Relaxed structures from a DFT study of Mo on W's site in WO3 (P21/c)

They can include metastable forms and reference structures, such as a clean host or a free molecule. Learned potentials proposed many of the starting structures, and made any amorphous part.

A periodic cell (MoO48W15), relaxed in r2SCAN:
64
Lattice="0 -10.3897 0 10.5708 0 0.0118 5.0934 -5.1948 7.7434" pbc="T T T"
O 3.967 -6.825 0.054
O 9.258 -6.826 0.06
O 3.966 -1.623 0.054
O 9.258 -1.622 0.061
Mo 1.244 -9.193 1.633
O 2.433 -10.537 1.689
O 7.727 -10.545 1.696
O 5.032 -10.182 1.677
O 10.329 -10.179 1.681
W 6.533 -9.162 1.664
O 7.728 -5.36 1.696
O 2.438 -5.348 1.691
O 5.029 -4.993 1.677
O 10.318 -4.987 1.684
W 1.247 -3.972 1.657
W 6.535 -3.994 1.659
W 3.943 -11.779 2.212
W 9.205 -11.78 2.218
O 2.775 -7.974 2.206
O 8.066 -7.975 2.215
O 5.473 -7.567 2.185
O 10.761 -7.576 2.189
W 3.918 -6.59 2.215
W 9.231 -6.591 2.219
O 2.775 -2.768 2.205
O 8.062 -2.782 2.212
O 5.474 -2.377 2.187
O 10.757 -2.365 2.188
O 6.487 -9.427 3.826
O 11.77 -9.433 3.844
O 6.488 -4.24 3.817
O 11.772 -4.228 3.831
O 9.173 -11.35 3.923
O 3.896 -11.35 3.918
O 3.889 -6.156 3.921
O 9.185 -6.157 3.925
O 7.598 -12.806 5.539
O 12.887 -12.801 5.542
W 6.45 -9 5.532
W 11.736 -9.002 5.537
O 7.599 -7.605 5.535
O 12.887 -7.605 5.547
W 6.452 -3.812 5.517
W 11.736 -3.805 5.537
O 4.912 -13.213 5.564
O 10.191 -13.209 5.565
O 4.906 -8.014 5.561
O 10.189 -8.014 5.572
W 9.131 -11.605 6.089
W 14.417 -11.605 6.094
O 5.35 -10.594 6.066
O 10.633 -10.596 6.074
O 7.942 -10.226 6.052
O 13.232 -10.227 6.063
W 9.133 -6.413 6.085
W 14.414 -6.411 6.091
O 5.349 -5.397 6.063
O 10.634 -5.397 6.072
O 7.939 -5.03 6.054
O 13.227 -5.029 6.059
O 6.407 -13.963 7.705
O 11.695 -13.948 7.697
O 6.409 -8.755 7.691
O 11.695 -8.761 7.699

A periodic cell (MoO48W15, charge +2), relaxed in r2SCAN:
64
Lattice="0 -10.3897 0 10.5708 0 0.0118 5.0934 -5.1948 7.7434" pbc="T T T"
O 9.238 -6.822 0.028
O 4.008 -1.643 0.019
O 9.201 -1.618 0.042
O 3.919 -6.838 0.08
O 0.866 -7.946 0.795
O 2.44 -10.54 1.519
O 5.038 -10.188 1.641
W 6.562 -9.192 1.641
O 7.648 -5.399 1.633
O 5.015 -4.966 1.597
O 10.309 -4.995 1.615
W 1.272 -4.017 1.636
W 6.45 -3.934 1.628
O 7.725 -10.606 1.735
O 10.333 -10.219 1.736
O 2.449 -5.402 1.768
Mo 11.818 -9.349 2.029
O 5.54 -7.551 2.098
O 10.903 -7.465 2.108
W 9.073 -6.477 2.113
O 10.752 -2.401 2.1
W 9.177 -11.867 2.221
W 3.95 -11.769 2.17
O 8.133 -8.008 2.16
W 3.941 -6.654 2.244
O 8.071 -2.889 2.214
O 2.795 -2.756 2.152
O 5.503 -2.367 2.192
O 2.893 -8.069 2.399
O 6.456 -4.323 3.723
O 6.47 -9.393 3.796
O 9.208 -6.185 3.835
O 11.739 -4.2 3.795
O 9.191 -11.457 3.926
O 3.86 -11.33 3.862
O 11.775 -9.531 3.866
O 4.036 -6.152 3.938
W 6.437 -3.865 5.399
O 12.901 -12.815 5.506
W 6.486 -9.016 5.51
O 10.233 -8.008 5.541
O 7.645 -7.627 5.502
O 12.912 -7.632 5.509
W 11.75 -3.818 5.509
O 4.934 -13.228 5.55
O 10.204 -13.216 5.615
O 7.574 -12.892 5.597
O 4.961 -7.974 5.614
W 11.757 -8.972 5.657
O 5.316 -10.589 6.018
O 7.918 -10.286 5.985
O 10.626 -5.405 6.026
O 13.245 -5.053 5.974
W 9.143 -11.639 6.114
W 14.415 -11.621 6.059
O 10.603 -10.581 6.128
O 13.206 -10.241 6.059
W 9.125 -6.405 6.064
W 14.474 -6.39 6.095
O 7.915 -5.036 6.056
O 5.387 -5.31 6.226
O 11.764 -14.02 7.673
O 6.491 -8.832 7.67
O 11.71 -8.693 7.659

A periodic cell (MoO48W15, charge -2), relaxed in r2SCAN:
64
Lattice="0 -10.3897 0 10.5708 0 0.0118 5.0934 -5.1948 7.7434" pbc="T T T"
O 3.976 -6.833 0.05
O 3.978 -1.64 0.049
O 9.27 -6.846 0.055
O 9.268 -1.634 0.056
Mo 1.293 -9.096 1.648
O 2.436 -10.546 1.665
O 7.713 -10.543 1.678
O 5.051 -10.199 1.704
O 10.345 -10.203 1.713
W 6.543 -9.078 1.677
O 7.715 -5.357 1.663
O 2.426 -5.347 1.675
O 5.053 -4.999 1.705
O 10.333 -5.008 1.703
W 1.256 -3.885 1.671
W 6.576 -3.902 1.674
W 3.919 -11.695 2.208
W 9.2 -11.661 2.209
O 8.035 -7.957 2.195
O 2.755 -7.95 2.188
O 5.411 -7.597 2.193
O 10.694 -7.608 2.212
W 3.905 -6.481 2.205
W 9.219 -6.51 2.214
O 2.746 -2.759 2.187
O 8.035 -2.754 2.189
O 5.41 -2.409 2.201
O 10.69 -2.413 2.205
O 6.511 -9.441 3.83
O 6.521 -4.255 3.822
O 11.797 -4.248 3.837
O 3.85 -11.321 3.924
O 9.14 -11.31 3.929
O 11.81 -9.45 3.852
O 3.854 -6.118 3.924
O 9.14 -6.124 3.928
O 4.957 -13.169 5.546
W 6.44 -9.075 5.545
O 4.951 -7.968 5.547
W 6.452 -3.88 5.532
O 10.235 -13.163 5.55
O 7.614 -12.805 5.561
O 12.901 -12.804 5.568
W 11.736 -9.071 5.555
O 10.237 -7.969 5.556
O 7.614 -7.61 5.563
O 12.904 -7.605 5.571
W 11.725 -3.88 5.551
O 5.325 -10.571 6.041
O 5.33 -5.372 6.044
O 10.61 -5.374 6.049
W 9.097 -11.663 6.076
W 14.374 -11.671 6.081
O 10.611 -10.569 6.058
O 7.942 -10.208 6.081
O 13.233 -10.21 6.102
W 9.09 -6.478 6.073
W 14.38 -6.468 6.081
O 7.945 -5.012 6.085
O 13.23 -5.01 6.088
O 6.389 -13.925 7.702
O 11.668 -13.924 7.699
O 6.382 -8.73 7.693
O 11.676 -8.724 7.702

A periodic cell (MoO48W15, charge -1, atomic moments summing to 1 μB), relaxed in r2SCAN:
64
Lattice="0 -10.3897 0 10.5708 0 0.0118 5.0934 -5.1948 7.7434" pbc="T T T"
O 3.964 -6.839 0.032
O 9.262 -6.837 0.04
O 3.97 -1.634 0.03
O 9.258 -1.637 0.035
Mo 1.283 -9.127 1.632
O 2.446 -10.557 1.676
O 7.726 -10.55 1.678
O 5.067 -10.213 1.691
O 10.353 -10.227 1.692
W 6.567 -9.097 1.662
O 2.436 -5.359 1.671
O 7.725 -5.36 1.67
O 5.06 -5.019 1.677
O 10.349 -5.022 1.693
W 1.282 -3.904 1.656
W 6.565 -3.932 1.651
W 3.936 -11.704 2.199
W 9.207 -11.703 2.204
O 2.755 -7.961 2.197
O 8.035 -7.956 2.19
O 5.416 -7.614 2.17
O 10.695 -7.627 2.194
W 3.909 -6.523 2.2
W 9.238 -6.52 2.207
O 2.754 -2.768 2.182
O 8.036 -2.764 2.183
O 5.418 -2.424 2.169
O 10.697 -2.43 2.182
O 6.507 -9.437 3.83
O 6.505 -4.249 3.817
O 11.794 -4.244 3.836
O 3.891 -11.343 3.923
O 9.166 -11.339 3.927
O 11.792 -9.452 3.851
O 3.885 -6.136 3.919
O 9.172 -6.138 3.926
O 10.195 -13.212 5.548
O 7.596 -12.805 5.533
O 12.886 -12.8 5.541
W 6.453 -9.01 5.528
W 11.742 -9.013 5.538
O 4.908 -8.02 5.542
O 7.597 -7.604 5.534
O 12.886 -7.604 5.536
W 6.459 -3.828 5.515
W 11.739 -3.815 5.534
O 4.914 -13.22 5.551
O 10.193 -8.016 5.552
W 9.129 -11.614 6.073
W 14.421 -11.618 6.08
O 5.357 -10.601 6.062
O 10.636 -10.602 6.074
O 7.95 -10.221 6.058
O 13.24 -10.224 6.068
W 9.136 -6.424 6.068
W 14.414 -6.419 6.075
O 5.357 -5.407 6.057
O 10.64 -5.403 6.067
O 7.949 -5.026 6.054
O 13.236 -5.024 6.065
O 6.407 -13.946 7.687
O 11.69 -13.938 7.68
O 6.404 -8.744 7.675
O 11.693 -8.747 7.675

A periodic cell (MoO48W15, charge +1, atomic moments summing to 0.9 μB), relaxed in r2SCAN:
64
Lattice="0 -10.3897 0 10.5708 0 0.0118 5.0934 -5.1948 7.7434" pbc="T T T"
O 9.226 -6.808 0.028
O 9.211 -1.621 0.04
O 3.912 -6.847 0.077
O 0.919 -7.938 0.823
O 2.424 -10.554 1.583
O 5.029 -10.172 1.64
W 6.559 -9.19 1.637
O 5.01 -4.971 1.601
O 10.313 -4.988 1.606
W 1.269 -4.02 1.631
O 7.707 -10.624 1.724
O 10.297 -10.217 1.72
O 7.653 -5.411 1.656
W 6.435 -3.932 1.664
O 2.446 -5.415 1.763
W 3.922 -11.759 2.142
Mo 11.776 -9.352 2.081
O 5.547 -7.549 2.095
O 10.921 -7.452 2.116
W 9.066 -6.493 2.083
O 2.798 -2.776 2.137
O 5.492 -2.351 2.146
O 10.755 -2.402 2.104
W 9.177 -11.864 2.217
O 8.137 -8.037 2.151
W 3.934 -6.662 2.248
O 8.077 -2.887 2.214
O 2.91 -8.077 2.429
O 6.449 -4.296 3.724
O 6.471 -9.4 3.792
O 9.206 -6.19 3.821
O 11.746 -4.2 3.793
O 3.882 -11.37 3.862
O 9.188 -11.449 3.922
O 11.751 -9.526 3.892
O 4.039 -6.138 3.939
W 6.469 -3.868 5.416
O 12.903 -12.817 5.502
W 6.481 -9.014 5.507
O 7.612 -7.61 5.492
O 12.909 -7.611 5.512
W 11.754 -3.816 5.507
O 4.951 -13.245 5.604
O 10.207 -13.211 5.605
O 7.579 -12.864 5.576
O 4.939 -7.989 5.603
O 10.188 -8.008 5.571
W 11.776 -8.961 5.728
W 14.43 -11.622 6.037
O 5.337 -10.592 6.01
O 7.933 -10.261 5.985
O 13.232 -10.242 6.029
W 9.152 -6.433 6.024
O 10.632 -5.398 6.016
O 7.915 -5.029 6.018
O 13.251 -5.045 5.98
W 9.145 -11.634 6.114
O 10.608 -10.593 6.138
W 14.481 -6.389 6.088
O 5.396 -5.334 6.207
O 11.757 -14.016 7.667
O 6.489 -8.827 7.664
O 11.728 -8.705 7.665
O 9.076 -6.807 7.746

A periodic cell (MoO48W15, charge +2), relaxed in r2SCAN:
64
Lattice="0 -10.3897 0 10.5708 0 0.0118 5.0934 -5.1948 7.7434" pbc="T T T"
O 6.682 -3.493 0.01
O 4.036 -1.696 0.025
O 9.395 -6.956 0.115
O 3.873 -6.806 0.056
O 9.274 -1.428 0.146
O 2.357 -10.696 1.601
Mo 1.534 -9.137 1.579
O 5.066 -4.972 1.613
O 4.912 -10.21 1.653
O 10.191 -9.571 1.664
W 6.344 -9.101 1.669
O 2.456 -5.293 1.734
O 7.762 -5.329 1.677
O 10.405 -5.121 1.678
W 6.508 -3.892 1.691
W 1.111 -3.847 1.673
O 7.655 -10.521 1.766
O 5.333 -7.58 2.114
W 9.041 -6.572 2.109
O 10.708 -2.292 2.096
W 3.904 -11.819 2.223
W 9.041 -11.682 2.219
O 7.882 -7.924 2.176
W 3.842 -6.383 2.193
O 2.771 -2.814 2.18
O 5.487 -2.376 2.232
O 10.425 -8.268 2.33
O 2.681 -7.917 2.278
O 8.075 -2.768 2.328
O 6.377 -9.391 3.81
O 9.297 -6.289 3.817
O 6.51 -4.309 3.772
O 11.738 -4.143 3.806
O 3.86 -11.405 3.922
O 9.223 -11.255 3.903
O 11.971 -9.577 3.884
O 3.913 -6.091 3.908
O 7.653 -12.812 5.433
W 6.435 -8.979 5.521
O 7.643 -7.632 5.501
W 6.665 -3.925 5.48
W 11.706 -3.782 5.529
O 5.004 -13.228 5.589
O 10.197 -13.155 5.578
O 12.916 -12.829 5.61
W 11.963 -9.15 5.562
O 10.309 -8.063 5.585
O 4.934 -7.941 5.638
O 12.98 -7.644 5.583
O 7.991 -5.092 5.944
O 7.91 -10.211 6.025
W 9.289 -6.613 6.043
O 10.633 -5.4 6.024
O 13.2 -5.026 6.027
W 14.561 -11.781 6.109
W 9.126 -11.56 6.102
O 5.338 -10.588 6.062
W 14.427 -6.345 6.131
O 5.349 -5.335 6.082
O 10.629 -10.567 6.153
O 13.275 -10.314 6.167
O 11.613 -13.997 7.699
O 6.634 -13.886 7.674
O 6.387 -8.754 7.7

A periodic cell (MoO120W39), relaxed in r2SCAN:
160
Lattice="5.0934 -10.3897 7.7434 -10.3788 -5.1948 -7.7494 5.4774 -10.3897 -7.7316" pbc="T T T"
Mo -3.656 -14.397 -13.847
O -1.013 -16.549 -11.559
O -3.699 -14.627 -11.647
O -6.293 -11.366 -11.565
W -3.735 -14.2 -9.952
O 0.022 -18.392 -9.914
O -2.578 -17.998 -9.933
W 1.551 -14.199 -9.945
O -5.265 -13.196 -9.918
O 0.024 -13.198 -9.911
O -2.575 -12.807 -9.94
W -1.059 -21.993 -9.399
O -2.228 -20.601 -9.436
W -1.057 -16.797 -9.396
O -4.827 -15.792 -9.405
O 0.461 -15.793 -9.408
O -2.226 -15.406 -9.426
W -6.34 -11.603 -9.405
W -1.059 -11.604 -9.401
O -4.825 -10.596 -9.417
O -7.513 -10.212 -9.445
O -2.229 -10.211 -9.435
O 1.519 -19.156 -7.784
O -3.764 -13.953 -7.79
O 1.52 -13.961 -7.782
O -3.763 -8.764 -7.788
O -1.132 -22.408 -7.693
O -1.131 -17.216 -7.691
O -6.418 -12.014 -7.698
O -1.132 -12.019 -7.694
O 4.151 -12.014 -7.683
O -6.421 -6.816 -7.695
O -0.073 -20.573 -6.065
W 1.443 -19.568 -6.077
O -2.672 -15.767 -6.054
O -0.076 -15.381 -6.068
O 5.212 -15.375 -6.056
W -3.843 -14.375 -6.088
W 1.44 -14.381 -6.077
O -2.668 -10.575 -6.053
O -5.354 -10.184 -6.07
O -0.068 -10.189 -6.063
O 5.218 -10.175 -6.069
W -3.836 -9.185 -6.083
W 1.444 -9.175 -6.076
O -7.965 -5.362 -6.062
O -5.366 -4.983 -6.072
O 2.611 -20.96 -6.042
O 2.613 -15.768 -6.042
O 2.619 -10.569 -6.041
O 0.366 -23.172 -5.561
O 0.362 -17.974 -5.563
O -4.92 -12.781 -5.571
O 0.368 -12.783 -5.563
O 5.65 -12.769 -5.561
O -7.612 -7.959 -5.555
O -4.918 -7.585 -5.564
O 0.362 -7.586 -5.565
O 2.965 -23.561 -5.534
W -1.15 -22.177 -5.529
O -2.323 -18.368 -5.545
O 2.964 -18.365 -5.539
W -1.168 -16.977 -5.529
W 4.124 -16.975 -5.523
O -2.318 -13.174 -5.548
O 2.965 -13.176 -5.532
W -6.45 -11.781 -5.536
W -1.16 -11.783 -5.531
W 4.111 -11.784 -5.521
O -2.322 -7.976 -5.545
O 2.964 -7.976 -5.54
W -6.435 -6.583 -5.533
W -1.166 -6.582 -5.529
O 1.395 -19.807 -3.915
O -3.89 -14.622 -3.931
O 1.395 -14.618 -3.917
O 6.682 -14.604 -3.91
O -3.885 -9.42 -3.923
O 1.399 -9.417 -3.915
O -3.889 -4.223 -3.921
O 4.081 -21.755 -3.815
O -1.206 -16.559 -3.822
O 4.083 -16.559 -3.815
O -6.486 -11.368 -3.827
O -1.204 -11.368 -3.823
O 4.085 -11.356 -3.816
O -1.204 -6.17 -3.821
W 1.359 -19.392 -2.207
W 6.642 -19.395 -2.204
O -0.171 -18.39 -2.17
O 5.115 -18.392 -2.167
O -2.769 -18.001 -2.199
O 2.516 -18 -2.193
O 7.802 -18.004 -2.185
W -3.928 -14.204 -2.227
W 1.359 -14.198 -2.21
W 6.643 -14.195 -2.201
O -5.454 -13.202 -2.177
O -0.171 -13.199 -2.175
O 5.114 -13.195 -2.167
O -2.771 -12.812 -2.198
O 2.514 -12.806 -2.197
W -3.928 -9.005 -2.215
W 1.358 -9.002 -2.207
O -0.172 -8.004 -2.173
O -2.77 -7.613 -2.196
O 2.515 -7.611 -2.192
W 1.359 -3.81 -2.209
O -0.169 -2.807 -2.17
O -2.767 -2.418 -2.196
O 5.552 -20.988 -1.67
O 8.151 -20.602 -1.685
W -1.25 -16.797 -1.659
W 4.037 -16.796 -1.654
O -5.016 -15.791 -1.673
O 0.265 -15.792 -1.672
O 5.553 -15.791 -1.668
O -2.424 -15.405 -1.693
O 2.865 -15.405 -1.69
W -1.249 -11.604 -1.661
W 4.036 -11.602 -1.652
O -5.018 -10.599 -1.68
O 0.266 -10.6 -1.673
O -2.421 -10.214 -1.696
O 2.866 -10.21 -1.689
W -1.248 -6.409 -1.659
O 0.268 -5.404 -1.674
O -2.419 -5.018 -1.694
O 6.613 -19.155 -0.04
O -3.958 -13.954 -0.041
O 1.327 -13.957 -0.047
O 6.612 -13.96 -0.041
O -1.327 -12.02 0.046
O 1.328 -8.768 -0.048
O -1.325 -6.823 0.047
O 1.327 -3.569 -0.047
O 3.96 -17.211 0.052
O 3.953 -12.02 0.053
O 2.417 -15.766 1.698
O 7.707 -15.768 1.701
O 5.016 -15.378 1.679
W 1.251 -14.369 1.66
W 6.538 -14.381 1.665
O 2.422 -10.572 1.697
O -0.266 -10.186 1.669
O 5.02 -10.186 1.671
W 1.247 -9.185 1.658
O 2.425 -5.367 1.7
W 1.251 -3.979 1.66
O 2.771 -13.171 2.199
O 0.174 -12.779 2.173
O 5.457 -12.779 2.178
W -1.366 -11.789 2.209
W 3.931 -11.78 2.215
O 2.771 -7.973 2.196
O 0.173 -7.585 2.174
O 6.489 -14.613 3.827
O 1.202 -9.418 3.82
O 3.894 -11.364 3.923
W 3.844 -11.604 6.084

A periodic cell (MoO120W39, charge +2), relaxed in r2SCAN:
160
Lattice="5.0934 -10.3897 7.7434 -10.3788 -5.1948 -7.7494 5.4774 -10.3897 -7.7316" pbc="T T T"
Mo -3.664 -14.541 -13.439
O -1.035 -16.55 -11.577
O -3.728 -14.693 -11.603
O -6.221 -11.447 -11.616
O 0.025 -18.401 -9.908
O -2.588 -18.001 -9.924
W 1.533 -14.195 -9.936
O -5.259 -13.218 -9.882
O 0.015 -13.191 -9.903
O -2.591 -12.81 -9.948
W -3.733 -14.173 -9.786
O -2.229 -20.597 -9.468
O -7.517 -10.203 -9.518
W -1.07 -21.978 -9.403
W -1.056 -16.821 -9.399
O -4.849 -15.798 -9.384
O 0.45 -15.792 -9.425
O -2.233 -15.417 -9.432
W -6.366 -11.586 -9.426
W -1.037 -11.57 -9.393
O -4.837 -10.599 -9.434
O 0.478 -10.586 -9.373
O -2.233 -10.21 -9.426
O 1.542 -19.181 -7.765
O 1.497 -13.97 -7.766
O -3.738 -13.941 -7.817
O -3.779 -8.776 -7.777
O -1.198 -22.354 -7.677
O -1.123 -17.215 -7.69
O -6.446 -11.977 -7.717
O -1.135 -12.02 -7.694
O 4.121 -12.006 -7.655
O -6.396 -6.831 -7.685
O 1.045 -23.533 -6.939
O -7.956 -5.355 -6.17
O -0.084 -20.559 -6.073
W 1.458 -19.606 -6.061
O -2.703 -15.793 -6.065
O -0.12 -15.384 -6.065
O 5.195 -15.371 -6.056
W -3.838 -14.394 -6.085
W 1.392 -14.39 -6.066
O -2.678 -10.601 -6.05
W -3.828 -9.209 -6.074
W 1.44 -9.193 -6.064
O -5.363 -4.983 -6.063
O 2.615 -21.001 -5.997
O 2.567 -15.795 -6.034
O 2.597 -10.609 -6.024
O -5.363 -10.174 -6.049
O -0.083 -10.195 -6.038
O 5.215 -10.209 -5.998
O 0.506 -23.049 -5.675
W -1.359 -22.048 -5.606
O -2.311 -18.403 -5.563
O -2.312 -13.203 -5.561
O -4.901 -12.769 -5.617
O 5.627 -12.782 -5.569
O -7.61 -7.95 -5.571
O 3.001 -8.02 -5.559
O 0.382 -7.577 -5.566
O 2.985 -18.382 -5.531
O 0.378 -17.973 -5.546
W -1.154 -17.009 -5.522
W 4.071 -16.942 -5.52
O 2.95 -13.24 -5.494
O 0.371 -12.781 -5.546
W -6.441 -11.79 -5.534
W -1.168 -11.794 -5.514
W 4.063 -11.84 -5.499
O -2.307 -7.996 -5.54
O -4.89 -7.587 -5.524
W -6.398 -6.612 -5.541
W -1.164 -6.598 -5.523
O 3.071 -23.634 -5.356
O -3.913 -14.642 -3.988
O 1.389 -19.799 -3.908
O 1.356 -14.634 -3.906
O 6.656 -14.586 -3.913
O -3.875 -9.434 -3.909
O 1.381 -9.424 -3.911
O -3.893 -4.208 -3.91
O 4.132 -21.718 -3.78
O -1.248 -16.566 -3.821
O 4.055 -16.544 -3.813
O -6.451 -11.415 -3.814
O -1.247 -11.417 -3.802
O 4.064 -11.383 -3.802
O -1.2 -6.18 -3.818
W -3.957 -14.263 -2.291
W 1.341 -19.388 -2.2
W 6.631 -19.372 -2.195
O -0.187 -18.382 -2.167
O 5.104 -18.384 -2.16
O -2.792 -17.991 -2.173
O 2.506 -18.002 -2.175
O 7.802 -17.996 -2.184
W 1.34 -14.203 -2.202
W 6.618 -14.191 -2.203
O 2.494 -12.811 -2.198
W -3.916 -9.015 -2.203
W 1.343 -9.002 -2.206
O -0.177 -8 -2.165
O -2.767 -7.619 -2.186
O 2.513 -7.616 -2.211
W 1.32 -3.791 -2.203
O -2.774 -2.401 -2.169
O -5.445 -13.238 -2.092
O -0.195 -13.207 -2.149
O 5.095 -13.196 -2.145
O -2.818 -12.878 -2.077
O -0.189 -2.774 -2.144
O 8.151 -20.583 -1.665
O 0.226 -15.785 -1.671
O 5.541 -15.789 -1.672
O 2.843 -15.409 -1.682
O -5.028 -10.606 -1.668
O 0.235 -10.602 -1.657
O -2.442 -10.248 -1.685
O 2.838 -10.214 -1.677
W -1.26 -6.401 -1.655
O 0.262 -5.392 -1.684
O -2.427 -5.013 -1.691
W -1.275 -16.802 -1.646
W 4.019 -16.791 -1.641
O -5.017 -15.757 -1.587
O -2.482 -15.405 -1.622
W -1.258 -11.627 -1.615
W 4.008 -11.602 -1.635
O 6.605 -19.166 -0.024
O 1.334 -13.967 -0.035
O 6.596 -13.964 -0.036
O 1.307 -8.742 -0.041
O 1.329 -3.597 -0.046
O 3.957 -17.2 0.065
O -1.33 -12.029 0.096
O 3.911 -12.011 0.07
O -1.323 -6.811 0.053
O 5.011 -10.153 1.649
O 2.422 -15.765 1.721
O 5.003 -15.35 1.688
W 1.252 -14.372 1.672
W 6.397 -14.206 1.69
O 2.389 -10.556 1.734
O -0.266 -10.158 1.678
W 1.169 -9.092 1.673
O 2.418 -5.373 1.736
W 1.243 -3.991 1.666
O 7.629 -15.768 1.802
O 5.453 -12.691 2.127
O 2.799 -13.177 2.243
O 0.233 -12.747 2.177
W 3.793 -11.682 2.219
O 2.791 -7.986 2.191
O 0.181 -7.538 2.183
W -1.352 -11.825 2.258
O 6.429 -14.541 3.821
O 1.194 -9.402 3.832
O 3.894 -11.315 3.934
W 3.81 -11.593 6.119

A periodic cell (MoO120W39, charge -2), relaxed in r2SCAN:
160
Lattice="5.0934 -10.3897 7.7434 -10.3788 -5.1948 -7.7494 5.4774 -10.3897 -7.7316" pbc="T T T"
Mo -3.629 -14.285 -13.832
O -1.016 -16.551 -11.553
O -3.691 -14.638 -11.639
O -6.301 -11.359 -11.558
O 0.008 -18.412 -9.923
O -2.588 -18.005 -9.936
W -3.746 -14.214 -9.947
W 1.541 -14.216 -9.943
O -5.278 -13.214 -9.929
O 0.011 -13.216 -9.922
O -2.586 -12.811 -9.941
W -1.07 -22.009 -9.407
O -2.226 -20.606 -9.428
W -1.068 -16.813 -9.403
O -4.827 -15.81 -9.41
O 0.461 -15.813 -9.42
O -2.225 -15.411 -9.421
W -6.35 -11.618 -9.41
W -1.07 -11.62 -9.407
O -4.825 -10.614 -9.42
O 0.46 -10.618 -9.417
O -7.511 -10.216 -9.435
O -2.227 -10.215 -9.432
O 1.503 -19.15 -7.796
O 1.504 -13.96 -7.796
O -3.78 -13.948 -7.804
O -3.778 -8.763 -7.801
O -1.137 -22.416 -7.701
O -1.134 -17.222 -7.7
O -6.424 -12.028 -7.707
O -1.142 -12.026 -7.703
O 4.146 -12.024 -7.694
O -6.429 -6.828 -7.705
W 1.466 -19.475 -6.07
W -3.825 -14.285 -6.081
W 1.474 -14.278 -6.067
W -3.826 -9.086 -6.074
W 1.464 -9.084 -6.068
O -5.303 -5.04 -6.054
O 2.637 -20.936 -6.034
O -0.021 -20.626 -6.043
O -2.645 -15.742 -6.045
O 2.639 -15.747 -6.033
O -0.021 -15.431 -6.037
O 5.261 -15.432 -6.035
O -2.645 -10.547 -6.037
O 2.64 -10.549 -6.03
O -5.308 -10.239 -6.049
O -0.022 -10.238 -6.04
O 5.27 -10.238 -6.041
O -7.927 -5.348 -6.042
O 2.929 -23.534 -5.558
O 0.304 -23.228 -5.573
O -2.355 -18.341 -5.567
O 2.93 -18.342 -5.559
O 0.304 -18.025 -5.57
O -2.358 -13.147 -5.565
O 2.932 -13.149 -5.562
O -4.981 -12.834 -5.581
O 0.304 -12.834 -5.578
O 5.593 -12.833 -5.573
O -7.641 -7.954 -5.569
O -2.357 -7.953 -5.562
O 2.928 -7.953 -5.563
O -4.98 -7.637 -5.586
O 0.302 -7.636 -5.577
W -1.166 -22.082 -5.54
W -1.177 -16.876 -5.537
W 4.112 -16.878 -5.534
W -6.471 -11.689 -5.545
W -1.181 -11.685 -5.54
W 4.109 -11.676 -5.537
W -6.47 -6.485 -5.547
W -1.185 -6.49 -5.539
O 1.403 -19.819 -3.908
O -3.883 -14.636 -3.924
O 1.406 -14.626 -3.908
O 6.689 -14.626 -3.9
O -3.882 -9.431 -3.915
O 1.405 -9.428 -3.907
O -3.879 -4.234 -3.916
O 4.077 -21.748 -3.81
O -1.216 -16.551 -3.809
O 4.078 -16.555 -3.807
O -6.494 -11.363 -3.818
O -1.21 -11.363 -3.812
O 4.083 -11.356 -3.809
O -1.209 -6.162 -3.812
W 1.348 -19.409 -2.204
W 6.631 -19.412 -2.198
O -0.183 -18.408 -2.183
O 5.104 -18.41 -2.178
O -2.783 -18.006 -2.196
O 2.505 -18.006 -2.194
O 7.791 -18.009 -2.185
W -3.937 -14.221 -2.225
W 1.35 -14.212 -2.205
W 6.632 -14.213 -2.197
O -5.465 -13.223 -2.186
O -0.183 -13.217 -2.184
O 5.102 -13.214 -2.178
O -2.785 -12.818 -2.2
O 2.504 -12.81 -2.196
W -3.94 -9.02 -2.212
W 1.349 -9.018 -2.203
O -0.184 -8.023 -2.183
O -2.782 -7.619 -2.199
O 2.502 -7.614 -2.192
W 1.35 -3.827 -2.204
O -0.182 -2.828 -2.182
O -2.78 -2.423 -2.198
O 8.154 -20.606 -1.681
W -1.259 -16.812 -1.667
W 4.026 -16.812 -1.662
O -5.015 -15.811 -1.678
O 0.265 -15.809 -1.676
O 5.553 -15.811 -1.671
O -2.422 -15.409 -1.688
O 2.866 -15.411 -1.685
W -1.259 -11.618 -1.669
W 4.027 -11.617 -1.659
O -5.018 -10.62 -1.686
O 0.265 -10.617 -1.677
O -2.422 -10.22 -1.692
O 2.866 -10.216 -1.686
W -1.259 -6.424 -1.667
O 0.268 -5.424 -1.679
O -2.419 -5.022 -1.689
O 6.596 -19.155 -0.052
O -3.968 -13.957 -0.051
O 1.318 -13.954 -0.058
O 6.599 -13.956 -0.055
O 1.315 -8.764 -0.06
O 1.314 -3.571 -0.056
O 3.954 -17.22 0.042
O -1.334 -12.029 0.035
O 3.95 -12.031 0.043
O -1.33 -6.835 0.036
O 2.449 -15.742 1.706
O 7.734 -15.743 1.706
O 5.074 -15.429 1.701
W 1.268 -14.281 1.668
W 6.566 -14.289 1.672
O 2.448 -10.554 1.706
O -0.215 -10.237 1.687
O 5.072 -10.236 1.691
W 1.268 -9.097 1.666
O 2.447 -5.357 1.708
W 1.273 -3.888 1.671
O 2.745 -13.15 2.185
O 0.117 -12.832 2.159
O 5.403 -12.83 2.17
W -1.382 -11.694 2.197
W 3.917 -11.693 2.207
O 2.738 -7.958 2.18
O 0.116 -7.64 2.162
O 6.501 -14.625 3.834
O 1.212 -9.433 3.829
O 3.891 -11.355 3.933
W 3.834 -11.618 6.076
